Relaxed structures from a DFT study of Pd on Ga's site in GaN (P63mc)

They can include metastable forms and reference structures, such as a clean host or a free molecule. Learned potentials proposed many of the starting structures, and made any amorphous part.

A periodic cell (Ga35N36Pd, charge -2, net moment 1 μB), relaxed in HSE06:
72
Lattice="9.5516 0 0 4.7758 8.2719 0 0 0 10.3689" pbc="T T T"
Pd 9.522 1.622 0.293
N 3.199 1.841 1.939
N 6.381 1.842 1.934
N 4.786 4.599 1.944
N 7.968 4.611 1.949
N 11.158 4.612 1.947
N 9.562 7.359 1.94
N 12.741 7.35 1.948
N 6.385 7.351 1.955
N 9.577 1.881 2.403
Ga 1.618 0.915 2.607
Ga 4.79 0.927 2.563
Ga 7.971 0.918 2.593
Ga 3.186 3.679 2.57
Ga 6.388 3.679 2.568
Ga 9.564 3.728 2.618
Ga 4.787 6.445 2.571
Ga 7.97 6.44 2.575
Ga 11.156 6.441 2.572
N 4.791 0.926 4.522
N 3.198 3.688 4.529
N 6.382 3.688 4.526
N 4.791 6.439 4.527
N 7.978 6.446 4.532
N 11.154 6.446 4.53
N 1.654 0.904 4.58
N 7.934 0.906 4.569
N 9.567 3.75 4.586
Ga 9.569 1.857 5.081
Ga 3.212 1.849 5.185
Ga 6.371 1.849 5.176
Ga 4.79 4.604 5.172
Ga 7.968 4.618 5.195
Ga 11.164 4.619 5.197
Ga 6.387 7.353 5.184
Ga 9.566 7.363 5.181
Ga 12.745 7.353 5.177
N 9.559 1.85 7.06
N 3.206 1.853 7.12
N 6.357 1.853 7.111
N 4.783 4.597 7.124
N 7.949 4.609 7.127
N 11.168 4.608 7.129
N 6.372 7.339 7.116
N 12.745 7.336 7.109
N 9.56 7.357 7.135
Ga 1.584 0.931 7.743
Ga 7.979 0.929 7.723
Ga 4.783 0.928 7.789
Ga 3.19 3.681 7.779
Ga 6.377 3.68 7.774
Ga 9.557 3.67 7.785
Ga 4.783 6.438 7.77
Ga 7.96 6.438 7.8
Ga 11.158 6.437 7.799
N 1.72 0.852 9.616
N 7.848 0.85 9.593
N 9.557 3.843 9.648
N 4.786 0.937 9.733
N 3.198 3.686 9.728
N 6.375 3.686 9.723
N 4.787 6.425 9.717
N 7.956 6.447 9.739
N 11.17 6.444 9.74
Ga 3.159 1.833 10.338
Ga 6.412 1.835 10.331
Ga 8.002 4.59 10.344
Ga 11.119 4.587 10.343
Ga 9.562 7.357 10.34
Ga 12.766 7.396 10.346
Ga 4.787 4.598 10.354
Ga 6.359 7.399 10.352

A periodic cell (Ga35N36Pd, charge -3), relaxed in HSE06:
72
Lattice="9.5516 0 0 4.7758 8.2719 0 0 0 10.3689" pbc="T T T"
Ga 3.099 1.835 0.005
Ga 6.322 7.408 0.005
Pd 9.965 1.614 0.349
N 3.235 1.834 1.986
N 6.353 1.831 1.955
N 4.771 4.588 1.951
N 7.949 4.595 1.957
N 11.143 4.595 1.964
N 6.383 7.295 1.986
N 9.554 7.339 1.956
N 12.725 7.337 1.961
N 9.462 1.877 2.405
Ga 1.556 0.93 2.481
Ga 4.784 0.906 2.59
Ga 7.918 0.902 2.612
Ga 3.177 3.663 2.579
Ga 6.37 3.663 2.579
Ga 9.537 3.703 2.612
Ga 4.771 6.43 2.58
Ga 7.964 6.417 2.589
Ga 11.144 6.421 2.585
N 1.627 0.896 4.535
N 4.785 0.902 4.548
N 3.184 3.683 4.536
N 6.368 3.67 4.543
N 4.764 6.422 4.537
N 7.973 6.424 4.546
N 11.138 6.431 4.55
N 7.903 0.883 4.589
N 9.551 3.735 4.59
Ga 9.546 1.835 5.065
Ga 3.189 1.832 5.152
Ga 6.355 1.831 5.213
Ga 4.776 4.59 5.186
Ga 7.955 4.6 5.213
Ga 11.146 4.601 5.206
Ga 6.371 7.345 5.15
Ga 9.551 7.346 5.209
Ga 12.726 7.34 5.205
N 9.534 1.834 7.048
N 6.341 1.837 7.144
N 3.204 1.853 7.083
N 4.77 4.586 7.135
N 7.935 4.595 7.143
N 11.151 4.597 7.138
N 6.354 7.305 7.08
N 12.725 7.325 7.138
N 9.541 7.346 7.162
Ga 1.58 0.91 7.668
Ga 4.751 0.923 7.827
Ga 7.969 0.921 7.794
Ga 9.543 3.646 7.796
Ga 3.174 3.663 7.781
Ga 6.361 3.665 7.795
Ga 4.77 6.429 7.781
Ga 7.934 6.431 7.825
Ga 11.139 6.422 7.831
N 1.864 0.744 9.473
N 7.843 0.86 9.656
N 3.189 3.685 9.726
N 6.358 3.673 9.739
N 9.537 3.809 9.655
N 4.762 6.414 9.725
N 4.77 0.939 9.767
N 7.934 6.417 9.761
N 11.15 6.422 9.768
Ga 9.536 7.352 10.349
Ga 6.403 1.815 10.353
Ga 11.098 4.546 10.357
Ga 4.772 4.59 10.36
Ga 7.989 4.566 10.354
Ga 12.747 7.407 10.355

A periodic cell (Ga35N36Pd, charge +3), relaxed in DD-RSH-CAM:
72
Lattice="9.5516 0 0 4.7758 8.2719 0 0 0 10.3689" pbc="T T T"
Ga 6.294 1.9 0.046
Ga 4.776 4.606 0.018
Ga 7.89 4.633 0.036
Ga 11.21 4.622 0.043
Ga 6.356 7.285 0.041
Ga 12.738 7.278 0.045
Ga 9.539 7.356 0.026
Ga 3.237 1.905 0.05
N 9.543 1.833 1.89
N 3.18 1.849 1.968
N 6.348 1.848 1.964
N 4.767 4.599 1.964
N 7.943 4.602 1.958
N 11.143 4.599 1.961
N 6.358 7.347 1.962
N 12.726 7.344 1.964
N 9.542 7.355 1.964
Ga 1.653 0.88 2.611
Ga 4.766 0.911 2.619
Ga 7.874 0.879 2.61
Ga 3.185 3.687 2.628
Ga 6.351 3.687 2.623
Ga 9.541 3.759 2.605
Ga 4.768 6.427 2.626
Ga 7.959 6.441 2.618
Ga 11.123 6.439 2.619
N 1.581 0.927 4.54
N 7.955 0.926 4.537
N 9.544 3.68 4.535
N 4.768 0.926 4.559
N 3.183 3.686 4.565
N 6.36 3.687 4.562
N 4.772 6.438 4.564
N 7.954 6.441 4.559
N 11.137 6.44 4.559
Ga 9.542 1.845 5.15
Ga 3.185 1.854 5.181
Ga 6.351 1.854 5.179
Ga 4.771 4.603 5.203
Ga 7.943 4.606 5.182
Ga 11.147 4.604 5.18
Ga 6.36 7.348 5.184
Ga 12.731 7.346 5.179
Ga 9.544 7.359 5.191
N 3.17 1.843 7.149
N 6.352 1.843 7.147
N 9.535 1.837 7.127
N 11.133 4.597 7.147
N 9.54 7.356 7.146
N 12.723 7.351 7.146
N 4.765 4.6 7.157
N 7.948 4.599 7.152
N 6.356 7.357 7.154
Ga 1.582 0.925 7.68
Ga 7.938 0.917 7.675
Ga 9.542 3.68 7.676
Ga 4.763 0.915 7.757
Ga 3.178 3.684 7.771
Ga 6.353 3.682 7.771
Ga 4.764 6.434 7.772
Ga 7.957 6.441 7.766
Ga 11.124 6.438 7.758
N 4.762 0.917 9.73
N 7.944 0.928 9.739
N 1.572 0.956 9.746
N 3.188 3.691 9.736
N 6.364 3.687 9.734
N 9.557 3.657 9.729
N 4.771 6.443 9.737
N 7.958 6.444 9.731
N 11.127 6.439 9.731
Pd 9.525 1.833 10.331

A periodic cell (Ga35N36Pd, charge +2, net moment 1 μB), relaxed in DD-RSH-CAM:
72
Lattice="9.5516 0 0 4.7758 8.2719 0 0 0 10.3689" pbc="T T T"
Ga 3.24 1.862 0.021
Ga 6.348 1.882 0.027
Ga 4.782 4.588 -0.001
Ga 7.914 4.634 0.028
Ga 11.201 4.617 0.026
Ga 6.387 7.278 0.023
Ga 12.77 7.301 0.027
Ga 9.565 7.35 0.01
N 9.567 1.85 1.911
N 4.783 4.59 1.946
N 3.201 1.839 1.951
N 6.379 1.843 1.955
N 7.958 4.602 1.959
N 11.161 4.598 1.955
N 6.378 7.339 1.955
N 12.754 7.35 1.956
N 9.566 7.351 1.954
Ga 1.653 0.885 2.588
Ga 4.79 0.912 2.602
Ga 7.927 0.894 2.599
Ga 3.201 3.678 2.605
Ga 6.368 3.683 2.607
Ga 9.557 3.735 2.591
Ga 4.789 6.418 2.606
Ga 7.979 6.438 2.607
Ga 11.153 6.437 2.604
N 1.601 0.922 4.529
N 4.795 0.92 4.546
N 7.985 0.924 4.539
N 3.199 3.676 4.548
N 6.383 3.679 4.55
N 9.567 3.674 4.532
N 4.792 6.431 4.548
N 7.98 6.438 4.549
N 11.162 6.437 4.549
Ga 3.206 1.842 5.171
Ga 6.379 1.846 5.176
Ga 9.571 1.843 5.171
Ga 4.79 4.593 5.184
Ga 7.968 4.601 5.175
Ga 11.166 4.599 5.175
Ga 6.382 7.343 5.172
Ga 12.756 7.344 5.176
Ga 9.57 7.355 5.185
N 3.196 1.832 7.132
N 6.381 1.836 7.139
N 4.782 4.587 7.137
N 7.965 4.593 7.135
N 11.154 4.592 7.138
N 6.378 7.338 7.129
N 9.565 7.348 7.139
N 12.75 7.348 7.138
N 9.569 1.837 7.151
Ga 1.62 0.897 7.709
Ga 7.968 0.911 7.703
Ga 9.558 3.692 7.716
Ga 4.789 0.911 7.755
Ga 3.195 3.671 7.763
Ga 6.373 3.677 7.764
Ga 4.789 6.42 7.763
Ga 7.976 6.432 7.763
Ga 11.153 6.432 7.757
N 1.669 0.84 9.711
N 4.804 0.914 9.721
N 7.964 0.912 9.73
N 3.188 3.67 9.724
N 6.38 3.68 9.724
N 9.532 3.754 9.732
N 4.792 6.425 9.724
N 7.985 6.436 9.721
N 11.163 6.443 9.724
Pd 9.585 1.848 10.312

A periodic cell (Ga35N36Pd, charge +1, net moment 2 μB), relaxed in DD-RSH-CAM:
72
Lattice="9.5516 0 0 4.7758 8.2719 0 0 0 10.3689" pbc="T T T"
Ga 3.211 1.855 0.01
Ga 6.355 1.878 0.025
Ga 4.78 4.593 0.005
Ga 7.938 4.627 0.013
Ga 11.174 4.614 0.011
Ga 6.381 7.312 0.013
Ga 12.763 7.311 0.025
Ga 9.56 7.354 0.006
N 3.178 1.832 1.951
N 6.367 1.837 1.96
N 4.773 4.589 1.956
N 7.955 4.597 1.957
N 11.14 4.591 1.952
N 6.368 7.345 1.956
N 12.737 7.347 1.96
N 9.553 7.351 1.953
N 9.535 1.83 2.073
Ga 1.61 0.897 2.611
Ga 4.772 0.914 2.594
Ga 7.924 0.895 2.628
Ga 3.183 3.673 2.596
Ga 6.366 3.679 2.601
Ga 9.544 3.703 2.611
Ga 4.779 6.425 2.6
Ga 7.964 6.435 2.596
Ga 11.14 6.43 2.595
N 4.785 0.922 4.544
N 3.191 3.679 4.545
N 6.372 3.679 4.55
N 4.782 6.433 4.548
N 7.969 6.438 4.543
N 11.152 6.438 4.545
N 1.604 0.916 4.557
N 7.958 0.916 4.567
N 9.557 3.688 4.557
Ga 3.197 1.843 5.175
Ga 6.367 1.845 5.185
Ga 9.557 1.842 5.161
Ga 4.78 4.596 5.186
Ga 7.958 4.605 5.179
Ga 11.156 4.602 5.177
Ga 6.375 7.344 5.177
Ga 12.742 7.345 5.185
Ga 9.559 7.355 5.179
N 3.196 1.839 7.13
N 6.373 1.84 7.145
N 9.564 1.843 7.128
N 4.777 4.591 7.143
N 7.956 4.599 7.131
N 11.155 4.601 7.131
N 6.371 7.342 7.129
N 12.744 7.35 7.143
N 9.557 7.352 7.137
Ga 1.607 0.91 7.713
Ga 7.974 0.922 7.71
Ga 9.556 3.691 7.719
Ga 4.782 0.917 7.761
Ga 3.186 3.674 7.768
Ga 6.372 3.681 7.771
Ga 4.784 6.428 7.769
Ga 7.966 6.434 7.768
Ga 11.148 6.435 7.763
N 1.65 0.856 9.677
N 4.799 0.921 9.726
N 7.969 0.912 9.713
N 3.187 3.677 9.73
N 6.376 3.685 9.732
N 9.536 3.775 9.677
N 4.788 6.428 9.73
N 7.976 6.444 9.726
N 11.159 6.451 9.727
Pd 9.555 1.833 10.342

A periodic cell (Ga35N36Pd, net moment 3 μB), relaxed in DD-RSH-CAM:
72
Lattice="9.5516 0 0 4.7758 8.2719 0 0 0 10.3689" pbc="T T T"
Ga 3.201 1.847 0.004
Ga 6.36 1.846 0.004
Ga 7.96 4.61 0.003
Ga 11.16 4.603 0.004
Ga 6.382 7.342 0.002
Ga 12.739 7.338 0.003
N 3.187 1.838 1.956
N 6.369 1.837 1.955
N 4.779 4.594 1.95
N 7.963 4.595 1.956
N 11.148 4.593 1.956
N 12.738 7.35 1.955
N 6.372 7.351 1.955
N 9.555 7.352 1.951
N 9.554 1.836 2.086
Ga 1.608 0.911 2.61
Ga 4.778 0.917 2.591
Ga 7.949 0.91 2.61
Ga 3.189 3.676 2.593
Ga 6.371 3.676 2.592
Ga 9.555 3.689 2.61
Ga 4.78 6.433 2.591
Ga 7.965 6.434 2.591
Ga 11.145 6.432 2.591
N 4.784 0.919 4.543
N 3.195 3.681 4.544
N 6.376 3.681 4.543
N 4.785 6.435 4.542
N 7.971 6.438 4.543
N 11.15 6.438 4.542
N 1.61 0.917 4.562
N 7.957 0.916 4.561
N 9.56 3.691 4.563
Ga 3.198 1.844 5.181
Ga 6.369 1.844 5.181
Ga 9.558 1.84 5.17
Ga 4.785 4.599 5.184
Ga 7.963 4.603 5.184
Ga 11.157 4.603 5.183
Ga 6.377 7.349 5.183
Ga 12.743 7.348 5.181
Ga 9.56 7.356 5.187
N 3.195 1.843 7.128
N 6.361 1.843 7.128
N 9.553 1.836 7.136
N 4.779 4.594 7.138
N 7.954 4.597 7.132
N 11.156 4.597 7.13
N 6.37 7.342 7.13
N 12.738 7.339 7.128
N 9.555 7.352 7.142
Ga 1.606 0.913 7.745
Ga 7.95 0.91 7.739
Ga 9.556 3.686 7.746
Ga 4.778 0.92 7.778
Ga 3.188 3.676 7.776
Ga 6.37 3.675 7.775
Ga 4.779 6.432 7.773
Ga 7.962 6.432 7.78
Ga 11.147 6.43 7.778
N 1.704 0.863 9.678
N 4.781 0.923 9.733
N 7.855 0.857 9.675
N 3.196 3.682 9.733
N 6.377 3.68 9.732
N 9.56 3.799 9.678
N 4.785 6.439 9.73
N 7.967 6.436 9.731
N 11.151 6.433 9.732
Pd 9.551 1.836 10.365
Ga 4.786 4.601 10.366
Ga 9.557 7.354 10.363

A periodic cell (Ga35N36Pd, charge -1, net moment 2 μB), relaxed in DD-RSH-CAM:
72
Lattice="9.5516 0 0 4.7758 8.2719 0 0 0 10.3689" pbc="T T T"
Pd 9.583 1.806 0.124
N 3.179 1.838 1.944
N 6.367 1.839 1.948
N 4.777 4.597 1.949
N 6.366 7.364 1.944
N 9.552 7.354 1.945
N 12.736 7.36 1.947
N 7.959 4.604 1.952
N 11.144 4.6 1.95
N 9.538 1.859 2.295
Ga 1.598 0.922 2.627
Ga 4.774 0.923 2.575
Ga 7.942 0.918 2.632
Ga 3.181 3.677 2.58
Ga 6.374 3.677 2.583
Ga 9.55 3.707 2.635
Ga 4.777 6.442 2.579
Ga 7.956 6.441 2.578
Ga 11.147 6.437 2.579
N 4.783 0.922 4.531
N 3.192 3.684 4.535
N 6.375 3.682 4.539
N 4.782 6.437 4.533
N 7.968 6.44 4.533
N 11.149 6.44 4.535
N 1.629 0.908 4.583
N 7.932 0.904 4.587
N 9.559 3.726 4.588
Ga 9.555 1.848 5.12
Ga 3.203 1.846 5.185
Ga 6.361 1.845 5.191
Ga 4.783 4.6 5.178
Ga 7.96 4.61 5.195
Ga 11.157 4.61 5.194
Ga 6.378 7.347 5.184
Ga 12.738 7.346 5.189
Ga 9.558 7.358 5.178
N 3.203 1.846 7.122
N 6.359 1.843 7.13
N 9.555 1.833 7.086
N 4.78 4.592 7.134
N 7.953 4.596 7.135
N 11.159 4.597 7.134
N 6.37 7.33 7.121
N 12.739 7.333 7.128
N 9.555 7.35 7.135
Ga 1.595 0.916 7.732
Ga 7.97 0.917 7.745
Ga 4.779 0.92 7.784
Ga 3.188 3.674 7.777
Ga 6.372 3.673 7.778
Ga 9.557 3.659 7.758
Ga 4.78 6.431 7.775
Ga 7.962 6.429 7.785
Ga 11.149 6.428 7.786
N 1.715 0.849 9.62
N 7.875 0.86 9.646
N 4.788 0.923 9.734
N 3.196 3.677 9.732
N 6.377 3.676 9.733
N 9.563 3.771 9.664
N 4.785 6.43 9.73
N 7.971 6.425 9.732
N 11.153 6.428 9.735
Ga 3.179 1.827 10.345
Ga 6.384 7.363 10.343
Ga 6.392 1.829 10.353
Ga 4.786 4.594 10.363
Ga 7.985 4.586 10.357
Ga 11.138 4.586 10.356
Ga 9.559 7.352 10.353
Ga 12.74 7.364 10.35

A periodic cell (Ga35N36Pd, charge -2, net moment 1 μB), relaxed in DD-RSH-CAM:
72
Lattice="9.5516 0 0 4.7758 8.2719 0 0 0 10.3689" pbc="T T T"
Pd 9.536 1.645 0.245
N 3.194 1.84 1.939
N 6.382 1.84 1.937
N 4.786 4.599 1.944
N 11.155 4.608 1.947
N 9.562 7.359 1.944
N 7.968 4.609 1.951
N 6.384 7.356 1.958
N 12.741 7.357 1.951
N 9.572 1.873 2.399
Ga 1.616 0.917 2.618
Ga 4.788 0.928 2.563
Ga 7.968 0.92 2.61
Ga 3.186 3.679 2.566
Ga 6.387 3.679 2.567
Ga 9.563 3.721 2.623
Ga 4.786 6.447 2.568
Ga 7.969 6.44 2.576
Ga 11.156 6.439 2.572
N 4.791 0.926 4.525
N 3.199 3.688 4.526
N 6.381 3.687 4.526
N 4.791 6.441 4.527
N 7.978 6.447 4.535
N 11.155 6.447 4.532
N 1.649 0.906 4.585
N 7.937 0.908 4.578
N 9.567 3.744 4.589
Ga 9.568 1.856 5.097
Ga 3.211 1.849 5.183
Ga 6.37 1.848 5.178
Ga 4.789 4.604 5.168
Ga 7.967 4.616 5.191
Ga 11.164 4.617 5.191
Ga 6.387 7.353 5.185
Ga 9.566 7.363 5.181
Ga 12.745 7.353 5.18
N 9.559 1.849 7.077
N 3.209 1.855 7.117
N 6.355 1.856 7.112
N 4.783 4.597 7.122
N 7.947 4.608 7.123
N 11.17 4.607 7.124
N 6.372 7.335 7.118
N 12.745 7.332 7.113
N 9.559 7.356 7.139
Ga 1.591 0.929 7.743
Ga 7.973 0.927 7.728
Ga 4.783 0.929 7.788
Ga 3.191 3.682 7.773
Ga 6.376 3.682 7.772
Ga 9.558 3.678 7.782
Ga 4.784 6.436 7.769
Ga 7.961 6.435 7.8
Ga 11.158 6.434 7.798
N 1.742 0.839 9.612
N 7.829 0.839 9.594
N 9.558 3.876 9.639
N 4.788 0.933 9.734
N 3.198 3.685 9.725
N 6.375 3.685 9.724
N 4.787 6.428 9.719
N 7.954 6.448 9.742
N 11.173 6.446 9.742
Ga 3.167 1.83 10.334
Ga 6.406 1.831 10.329
Ga 7.998 4.595 10.343
Ga 11.123 4.593 10.34
Ga 9.563 7.354 10.341
Ga 12.761 7.394 10.344
Ga 4.786 4.599 10.352
Ga 6.364 7.394 10.35

A periodic cell (Ga35N36Pd, charge -3), relaxed in DD-RSH-CAM:
72
Lattice="9.5516 0 0 4.7758 8.2719 0 0 0 10.3689" pbc="T T T"
Ga 3.104 1.833 0.002
Ga 6.327 7.405 0.003
Pd 9.981 1.605 0.361
N 3.23 1.834 1.984
N 6.352 1.83 1.956
N 4.77 4.588 1.952
N 7.949 4.595 1.957
N 11.142 4.595 1.964
N 6.38 7.3 1.986
N 9.552 7.34 1.955
N 12.725 7.338 1.961
N 9.464 1.875 2.415
Ga 1.556 0.93 2.49
Ga 4.782 0.907 2.588
Ga 7.919 0.903 2.613
Ga 3.177 3.664 2.58
Ga 6.371 3.663 2.578
Ga 9.536 3.702 2.614
Ga 4.77 6.43 2.58
Ga 7.962 6.418 2.587
Ga 11.143 6.422 2.583
N 1.627 0.896 4.541
N 4.784 0.902 4.547
N 3.184 3.684 4.537
N 6.367 3.671 4.542
N 4.764 6.423 4.537
N 7.971 6.425 4.545
N 11.137 6.432 4.549
N 7.901 0.883 4.59
N 9.551 3.736 4.591
Ga 9.544 1.836 5.063
Ga 3.19 1.833 5.153
Ga 6.354 1.831 5.212
Ga 4.775 4.59 5.186
Ga 7.954 4.601 5.212
Ga 11.146 4.602 5.205
Ga 6.37 7.344 5.151
Ga 9.55 7.347 5.207
Ga 12.725 7.34 5.205
N 9.534 1.833 7.047
N 6.34 1.837 7.143
N 3.203 1.853 7.084
N 4.769 4.586 7.136
N 7.934 4.595 7.143
N 11.151 4.597 7.138
N 6.354 7.305 7.081
N 12.725 7.325 7.137
N 9.54 7.345 7.16
Ga 1.58 0.91 7.669
Ga 4.751 0.922 7.825
Ga 7.967 0.921 7.792
Ga 9.543 3.647 7.794
Ga 3.173 3.664 7.781
Ga 6.361 3.665 7.793
Ga 4.77 6.43 7.78
Ga 7.934 6.431 7.823
Ga 11.138 6.422 7.829
N 1.87 0.741 9.474
N 7.841 0.859 9.654
N 3.189 3.683 9.728
N 6.358 3.674 9.739
N 9.537 3.813 9.654
N 4.763 6.416 9.727
N 4.772 0.938 9.767
N 7.935 6.416 9.761
N 11.151 6.422 9.767
Ga 9.537 7.351 10.347
Ga 6.402 1.814 10.351
Ga 11.097 4.548 10.355
Ga 4.772 4.59 10.36
Ga 7.989 4.566 10.353
Ga 12.745 7.407 10.353
